Relaxed structures: MgSnO3

Films of MgSnO3 with (11-20) faces were cut to different thicknesses. Each has the bulk's composition, and bare surfaces. The in-plane lattice was held at the bulk's, and all atoms relaxed.

MgSnO3 (R3c), relaxed in HSE06 (VASP):
{"group": "R3c", "cell": {"a": 5.231, "c": 14.032}, "sites": [["Mg", "6a", 0, 0, 0.0003], ["O", "18b", 0.0065, 0.3039, 0.3928], ["Sn", "6a", 0, 0, 0.2914]]}

The (11-20) surface of MgSnO3 (R3c), 5.3 Å film, relaxed in HSE06 (VASP):
20
Lattice="7.6392 -0.0137 0 -0.466 5.5479 0 0 0 17.7327" pbc="T T F"
O 6.627 1.112 6.588
O 1.624 3.224 6.814
O 3.754 4.789 6.923
Mg 3.586 2.786 7.208
Mg -0.137 2.599 7.469
Sn 5.552 5.252 7.717
Sn 1.865 4.934 7.753
O 5.429 3.175 8.113
O 2.855 1.242 8.28
O -0.086 4.777 8.304
O 0.147 2.003 9.429
O 2.622 4.016 9.452
O 5.662 0.401 9.619
Sn 2.098 2.161 9.979
Sn 5.785 2.478 10.016
Mg -0.37 5.373 10.263
Mg 3.819 0.012 10.525
O 3.987 2.015 10.81
O 1.857 0.45 10.918
O 6.394 3.886 11.144

The (11-20) surface of MgSnO3 (R3c), 5.3 Å film, relaxed in PBEsol (VASP):
20
Lattice="7.6641 0 0 -0.4575 5.56 0 0 0 17.7327" pbc="T T F"
O 6.622 1.166 6.575
O 1.643 3.196 6.833
O 3.769 4.796 6.863
Mg 3.616 2.789 7.226
Mg -0.149 2.629 7.491
Sn 1.883 4.945 7.738
Sn 5.557 5.298 7.698
O 5.453 3.202 8.106
O 2.923 1.231 8.309
O -0.087 4.772 8.285
O 0.142 1.992 9.447
O 2.694 4.011 9.424
O 5.682 0.422 9.626
Sn 2.112 2.165 9.995
Sn 5.786 2.518 10.034
Mg -0.378 5.409 10.242
Mg 3.845 0.009 10.507
O 1.871 0.416 10.9
O 3.998 2.016 10.869
O 6.393 3.946 11.158

The (11-20) surface of MgSnO3 (R3c), 5.3 Å film, relaxed in r2SCAN (VASP):
20
Lattice="7.6489 -0.0125 0 -0.4657 5.5544 0 0 0 17.7327" pbc="T T F"
O 6.653 1.121 6.583
O 1.624 3.214 6.82
O 3.756 4.796 6.899
Mg 3.587 2.791 7.219
Mg -0.148 2.618 7.477
Sn 1.863 4.951 7.737
Sn 5.555 5.262 7.709
O 5.432 3.172 8.106
O 2.881 1.246 8.3
O -0.092 4.765 8.308
O 0.141 1.987 9.425
O 2.649 4.023 9.432
O 5.665 0.395 9.627
Sn 2.096 2.174 9.996
Sn 5.788 2.485 10.024
Mg -0.381 5.396 10.256
Mg 3.82 0.014 10.513
O 3.989 2.019 10.834
O 1.857 0.437 10.913
O 6.42 3.898 11.15

The (11-20) surface of MgSnO3 (R3c), 7.9 Å film, relaxed in HSE06 (VASP):
30
Lattice="7.6392 -0.0137 0 -0.466 5.5479 0 0 0 20.3603" pbc="T T F"
O 6.724 1.094 6.542
O 1.612 3.221 6.807
O 3.75 4.774 6.876
Mg -0.121 2.587 7.482
Mg 3.503 2.813 7.511
Sn 5.561 5.21 7.584
Sn 1.837 4.975 7.671
O 5.436 3.146 8.219
O -0.098 4.784 8.269
O 2.84 1.178 8.513
O 2.678 3.952 9.273
O 5.644 0.381 9.443
O 0.176 2.034 9.453
Mg 0.012 0.025 10.11
Sn 5.837 2.344 10.092
Mg 3.832 0.018 10.25
Sn 2.018 2.351 10.269
O 1.824 0.388 10.917
O 3.995 2.027 10.908
O 6.498 3.945 11.087
O 6.659 1.171 11.847
O 1.616 3.152 12.141
O 3.722 4.777 12.091
Sn 5.656 4.969 12.69
Mg 7.322 2.806 12.849
Sn 1.741 5.217 12.777
Mg 3.699 2.58 12.878
O -0.07 4.781 13.485
O 5.431 3.214 13.553
O 2.905 1.1 13.819

The (11-20) surface of MgSnO3 (R3c), 7.9 Å film, relaxed in PBEsol (VASP):
30
Lattice="7.6641 0 0 -0.4575 5.56 0 0 0 20.3603" pbc="T T F"
O 6.767 1.116 6.518
O 1.626 3.224 6.79
O 3.768 4.79 6.838
Mg -0.126 2.614 7.482
Mg 3.522 2.83 7.508
Sn 1.841 5.001 7.649
Sn 5.582 5.25 7.572
O 5.459 3.153 8.196
O -0.1 4.764 8.274
O 2.868 1.19 8.518
O 2.715 3.965 9.254
O 0.173 2.024 9.439
O 5.664 0.382 9.458
Mg 0.006 0.024 10.116
Sn 5.85 2.37 10.094
Mg 3.838 0.024 10.244
Sn 2.018 2.37 10.266
O 1.832 0.382 10.903
O 4.005 2.024 10.922
O 6.547 3.966 11.106
O 6.7 1.19 11.842
O 3.732 4.764 12.086
O 1.627 3.153 12.164
Sn 5.673 5.001 12.711
Sn 1.75 5.25 12.788
Mg 3.706 2.614 12.878
Mg 7.354 2.83 12.853
O -0.064 4.79 13.523
O 5.458 3.224 13.571
O 2.935 1.116 13.842

The (11-20) surface of MgSnO3 (R3c), 7.9 Å film, relaxed in r2SCAN (VASP):
30
Lattice="7.6489 -0.0125 0 -0.4657 5.5544 0 0 0 20.3603" pbc="T T F"
O 6.758 1.098 6.535
O 1.611 3.215 6.805
O 3.753 4.783 6.857
Mg -0.131 2.606 7.487
Mg 3.505 2.823 7.511
Sn 5.57 5.22 7.579
Sn 1.833 4.992 7.654
O 5.44 3.141 8.208
O -0.101 4.771 8.283
O 2.857 1.186 8.52
O 2.692 3.961 9.261
O 0.172 2.028 9.442
O 5.649 0.374 9.45
Mg 0.005 0.027 10.119
Sn 5.842 2.35 10.097
Mg 3.83 0.02 10.242
Sn 2.017 2.357 10.263
O 1.825 0.38 10.91
O 3.996 2.022 10.918
O 6.517 3.955 11.1
O 6.682 1.18 11.84
O 3.723 4.765 12.077
O 1.615 3.147 12.152
Sn 5.657 4.986 12.707
Mg 7.329 2.817 12.849
Sn 1.746 5.226 12.781
Mg 3.694 2.599 12.873
O -0.072 4.789 13.504
O 5.436 3.209 13.555
O 2.934 1.104 13.825

The (11-20) surface of MgSnO3 (R3c), 10.5 Å film, relaxed in HSE06 (VASP):
40
Lattice="7.6392 -0.0137 0 -0.466 5.5479 0 0 0 22.9879" pbc="T T F"
O 6.74 1.064 6.525
O 1.602 3.21 6.82
O 3.744 4.782 6.887
Mg -0.135 2.565 7.473
Mg 3.515 2.822 7.504
Sn 5.566 5.21 7.6
Sn 1.826 4.96 7.691
O 5.451 3.146 8.22
O -0.094 4.794 8.325
O 2.837 1.177 8.516
O 2.698 3.946 9.269
O 5.636 0.396 9.436
O 0.168 2.027 9.434
Sn 5.854 2.368 10.116
Mg 7.613 -0.002 10.194
Sn 2.021 2.297 10.188
Mg 3.856 0.009 10.257
O 3.994 2.037 10.891
O 1.839 0.358 10.978
O 6.443 3.957 11.21
O 6.676 1.183 11.778
O 1.605 3.132 12.01
O 3.761 4.811 12.097
Mg 3.623 2.783 12.73
Mg 7.38 2.772 12.794
Sn 1.788 5.071 12.8
Sn 5.621 5.142 12.872
O 5.403 3.17 13.552
O -0.065 4.801 13.554
O 2.931 1.172 13.719
O 2.604 3.951 14.472
O 0.139 2.02 14.663
O 5.684 0.372 14.767
Sn 2.059 2.186 15.297
Sn 5.799 2.436 15.388
Mg 3.748 0.048 15.484
Mg -0.368 5.339 15.515
O 3.977 2.009 16.101
O 1.835 0.436 16.168
O 6.507 3.838 16.463

The (11-20) surface of MgSnO3 (R3c), 10.5 Å film, relaxed in PBEsol (VASP):
40
Lattice="7.6641 0 0 -0.4575 5.56 0 0 0 22.9879" pbc="T T F"
O 6.785 1.089 6.496
O 1.62 3.211 6.795
O 3.763 4.799 6.839
Mg -0.138 2.596 7.468
Mg 3.535 2.837 7.494
Sn 5.588 5.25 7.579
Sn 1.832 4.985 7.659
O 5.472 3.154 8.191
O -0.095 4.768 8.317
O 2.868 1.186 8.515
O 2.732 3.962 9.244
O 5.657 0.4 9.441
O 0.165 2.014 9.414
Sn 5.866 2.393 10.112
Mg 3.86 0.02 10.243
Mg 7.636 0.011 10.185
Sn 2.021 2.321 10.183
O 4.002 2.039 10.902
O 1.843 0.354 10.96
O 6.486 3.981 11.215
O 6.714 1.201 11.773
O 1.614 3.134 12.028
O 3.774 4.819 12.086
Mg 3.631 2.8 12.745
Mg 7.407 2.791 12.803
Sn 1.793 5.101 12.805
Sn 5.637 5.173 12.876
O 5.428 3.18 13.547
O -0.063 4.794 13.574
O 2.961 1.182 13.744
O 2.639 3.966 14.473
O 0.133 1.988 14.671
O 5.701 0.374 14.797
Sn 2.061 2.205 15.329
Sn 5.816 2.47 15.409
Mg 3.764 0.057 15.494
Mg -0.367 5.376 15.52
O 3.992 2.019 16.149
O 1.848 0.431 16.193
O 6.556 3.869 16.492

The (11-20) surface of MgSnO3 (R3c), 10.5 Å film, relaxed in r2SCAN (VASP):
40
Lattice="7.6489 -0.0125 0 -0.4657 5.5544 0 0 0 22.9879" pbc="T T F"
O 6.773 1.071 6.517
O 1.604 3.202 6.816
O 3.748 4.789 6.862
Mg -0.144 2.587 7.477
Mg 3.518 2.829 7.501
Sn 5.575 5.22 7.591
Sn 1.824 4.977 7.669
O 5.453 3.141 8.207
O -0.097 4.778 8.33
O 2.857 1.183 8.52
O 2.71 3.957 9.255
O 5.642 0.388 9.441
O 0.164 2.02 9.422
Sn 5.857 2.372 10.117
Mg 3.852 0.015 10.248
Mg 7.62 0.002 10.191
Sn 2.02 2.308 10.186
O 3.995 2.035 10.903
O 1.836 0.355 10.968
O 6.463 3.967 11.211
O 6.695 1.19 11.776
O 1.604 3.132 12.019
O 3.762 4.812 12.085
Mg 3.619 2.792 12.74
Mg 7.388 2.779 12.797
Sn 1.787 5.085 12.802
Sn 5.624 5.149 12.871
O 5.409 3.166 13.547
O -0.069 4.797 13.566
O 2.943 1.18 13.733
O 2.624 3.96 14.467
O 0.135 2 14.658
O 5.686 0.364 14.781
Sn 2.057 2.2 15.319
Sn 5.808 2.443 15.397
Mg 3.751 0.052 15.487
Mg -0.377 5.364 15.511
O 3.981 2.012 16.126
O 1.837 0.425 16.172
O 6.54 3.849 16.471
